Li2NiIn (P-43m)

The starting structure is that of Li2MgIr (P-43m), with Ir replaced by Ni, and Mg replaced by In.

Method
VASP relaxed the atoms and the lattice in PBE, with PBE PAW potentials (Li_sv, Ni_pv, In_d), a 520 eV cutoff, Gaussian smearing of 0.1 eV and 4×4×4 k-points along the computed cell's own vectors. The spins are collinear and spin–orbit coupling is left out, so no moment has an orbital part. An atom's moment is the part within a sphere round it, so the atoms' moments needn't add up to the cell's.

Computing times, on virtual CPUs of a shared Intel Xeon server
Method | k-points | Work | Runs | Total CPU time
PBE (VASP) | 4×4×4 | 1 cell of 16 atoms, relaxed | 4 | 35 min
A total includes any relaxation, mostly from another method's geometry, and further runs for band edges, spin states, other properties or references, whose cells and meshes can differ.

The PBE formation energy is against the pure elements, each relaxed by the same method, and has no fitted corrections. In a test on known compounds, such values lay typically 0.05 eV per atom from measured enthalpies, and over 0.18 in one case of ten. It doesn't show whether the crystal is stable against other compounds.

Results
Property | Method and value
Net spin moment of the 16-atom cell | PBE gives 0.00 μB
Formation energy | PBE gives −0.148 eV/atom
Volume | PBE gives 15.35 Å³ per atom

In PBE the state given has no atom with a moment of 0.1 μB or more, and no gap or one of under 0.1 eV. Its spins started with sizes of 1.5 μB on Ni. The crystal was first relaxed from a start with parallel spins, and two other patterns of signs were then tried at that geometry. Both ended with much the same moments as the first. An order that wasn't tried may lie lower. The relaxation kept the symmetry of the atoms and their starting spins. Any distortions of under 0.02 Å were then averaged out.

Structure
The crystal is cubic, P-43m (No. 215), with a = 6.262 Å. These and the sites are of the conventional cell, and the computed one has 16 atoms.

Element | Site | Position | Spin moment in PBE (μB)
Li | 1b | 1/2, 1/2, 1/2 | 0.00
Li | 3c | 0, 1/2, 1/2 | 0.00
Li | 4e | 0.2655, 0.2655, 0.2655 | 0.00
Ni | 4e | 0.2436, 0.2436, 0.7564 | 0.00
In | 1a | 0, 0, 0 | 0.00
In | 3d | 0, 0, 1/2 | 0.00